Computed properties of Ag2ZrSeTe2 (Cmc21)

This crystal was derived from Ag2SnSeTe2 (Cmc21) by replacing Sn by Zr.

The DFT code relaxed the cell in r2SCAN, with the DFT code's soft PAW datasets, plane waves to 500 eV, Gaussian smearing of 0.1 eV. A copy was also relaxed with the hybrid HSE06 and PBEsol.

Computing times, on virtual CPUs of a shared AMD EPYC server
Method | k-points | One run
r2SCAN | 5×5×4 | 3.4 min on 1 CPU
PBEsol | 5×5×4 | 2.1 min on 1 CPU
HSE06 | 5×5×4 | 2 min on 8 CPUs
One run is the wall time to compute the 12-atom cell from scratch, at fixed geometry with those k-points, plus any analysis of its bands, orbitals and charges, which differs between methods.

An atom moved by 1.6 Å as the cell relaxed, so its bonds may not be those that it was built with. Spin-orbit coupling is left out of the properties listed below, though the crystal holds Te.

Property | r2SCAN | HSE06 | PBEsol
Band gap (eV) | 0.32 | 0.62 | 0.00
Formation energy (eV/atom) | −0.616 | −0.650 | −0.487
Volume per atom (Å³) | 26.43 | 26.53 | 24.68
Highest TO phonon at Γ (cm⁻¹) | 267 | n/a | 262

In r2SCAN the gap is nearly direct; the valence edge is mainly Te p; the conduction edge is mainly Zr d. r2SCAN+rVV10 in a DFT program has no result, as its electronic state failed the program's own checks.

At 0 K, r2SCAN finds no imaginary vibration at the zone centre, though PBEsol finds a vibration that is very soft or unstable.

The crystal is orthorhombic (Cmc21). Its primitive cell in POSCAR format:
Ag2ZrSeTe2
1.0
6.8246 -3.4433 0
6.8246 3.4433 0
0 0 6.7484
Se Ag Zr Te
2 4 2 4
Direct
0.2119 0.7881 0.1996
0.7881 0.2119 0.6996
0.241 0.0693 0.0027
0.759 0.9307 0.5027
0.9307 0.759 0.0027
0.0693 0.241 0.5027
0.5562 0.4438 0.3977
0.4438 0.5562 0.8977
0.4613 0.8418 0.6403
0.5387 0.1582 0.1403
0.1582 0.5387 0.6403
0.8418 0.4613 0.1403